Crystal record: CaSc2Si2O8 (P-3c1)

This crystal was built from CaGa2Si2O8 (P-3c1; itself made from CaAl2Si2O8 by substitution) by replacing Ga by Sc.

Method
PBE: plane-wave DFT (VASP), gave the structure
PBEsol0: hybrid DFT (VASP), at the PBE geometry
MACE-MPA-0: machine-learned potential, relaxed for itself

Computing times, on virtual CPUs of a shared server
Method | k-points | One run
PBE (VASP) | 5×5×2 | 6.3 min on 2 CPUs
PBEsol0 (VASP) | 3×3×1 | 7.9 min on 8 CPUs
MACE-MPA-0 | n/a | under 1 s on 1 CPU
One run is the wall time to compute the 26-atom cell from scratch, at fixed geometry with those k-points, plus any analysis of its bands, orbitals and charges, which differs between methods.

Structure
The crystal is trigonal, P-3c1 (No. 165), with a = 5.378 Å, c = 15.472 Å. Its sites are O 12g (0.0342, 0.6503, 0.0920), 4d (1/3, 2/3, 0.2315); Si 4d (1/3, 2/3, 0.1266); Ca 2b (0, 0, 0); Sc 4d (2/3, 1/3, 0.1439). Ca has 6 O at 2.44 Å; Sc has 4 O at 1.93 to 2.02 Å; Si has 4 O at 1.62 to 1.66 Å.

Properties
Property | Method and value
Band gap (eV) | PBE gives 4.77, PBEsol0 gives 6.98
Formation energy (eV/atom) | PBE gives −3.119, MACE-MPA-0 gives −3.279
Volume per atom (Å³) | PBE gives 14.91, MACE-MPA-0 gives 14.95
Bulk modulus (GPa) | MACE-MPA-0 gives 78
Harmonic-mean electron mass (m_e) | PBE gives 0.564

In PBE the gap is direct; the valence edge is mainly O p; the conduction edge is mainly O s and Sc s.

Stability
At 0 K, MACE-MPA-0 finds no imaginary vibration at the zone centre.